Relaxed structures: LiAg3Cl4

Biaxial strain was applied to LiAg3Cl4 in the (001) plane. Positive strain is tensile. Indices refer to the conventional cell of the ordered crystal (P-43m). The atoms and the rest of the lattice relaxed, so that the only stress is the imposed one.

LiAg3Cl4 (P-43m), relaxed in r2SCAN (VASP):
{"group": "P-43m", "cell": {"a": 5.845}, "sites": [["Ag", "3d", 0, 0, 0.5], ["Cl", "4e", 0.2661, 0.2661, 0.7339], ["Li", "1b", 0.5, 0.5, 0.5]]}

LiAg3Cl4 (P-43m), -1% biaxial strain in the (001) plane, relaxed in PBE (VASP):
{"group": "P-42m", "cell": {"a": 5.856, "c": 6.013}, "sites": [["Ag", "1d", 0.5, 0.5, 0], ["Ag", "2f", 0, 0.5, 0.5], ["Cl", "4n", 0.2348, 0.2348, 0.2352], ["Li", "1a", 0, 0, 0]]}

LiAg3Cl4 (P-43m), -2% biaxial strain in the (001) plane, relaxed in PBE (VASP):
{"group": "P-42m", "cell": {"a": 5.796, "c": 6.11}, "sites": [["Ag", "1d", 0.5, 0.5, 0], ["Ag", "2f", 0, 0.5, 0.5], ["Cl", "4n", 0.2345, 0.2345, 0.2353], ["Li", "1a", 0, 0, 0]]}

LiAg3Cl4 (P-43m), -3% biaxial strain in the (001) plane, relaxed in PBE (VASP):
{"group": "P-42m", "cell": {"a": 5.737, "c": 6.206}, "sites": [["Ag", "1d", 0.5, 0.5, 0], ["Ag", "2f", 0, 0.5, 0.5], ["Cl", "4n", 0.2344, 0.2344, 0.2355], ["Li", "1a", 0, 0, 0]]}

LiAg3Cl4 (P-43m), -3% biaxial strain in the (001) plane, relaxed in r2SCAN (VASP):
{"group": "P-42m", "cell": {"a": 5.67, "c": 6.157}, "sites": [["Ag", "1d", 0.5, 0.5, 0], ["Ag", "2f", 0, 0.5, 0.5], ["Cl", "4n", 0.2333, 0.2333, 0.2347], ["Li", "1a", 0, 0, 0]]}

LiAg3Cl4 (P-43m), -3% biaxial strain in the (001) plane, other dimensions held, relaxed in PBE (VASP):
{"group": "P-42m", "cell": {"a": 5.737, "c": 5.915}, "sites": [["Ag", "1d", 0.5, 0.5, 0], ["Ag", "2f", 0, 0.5, 0.5], ["Cl", "4n", 0.2326, 0.2326, 0.2332], ["Li", "1a", 0, 0, 0]]}
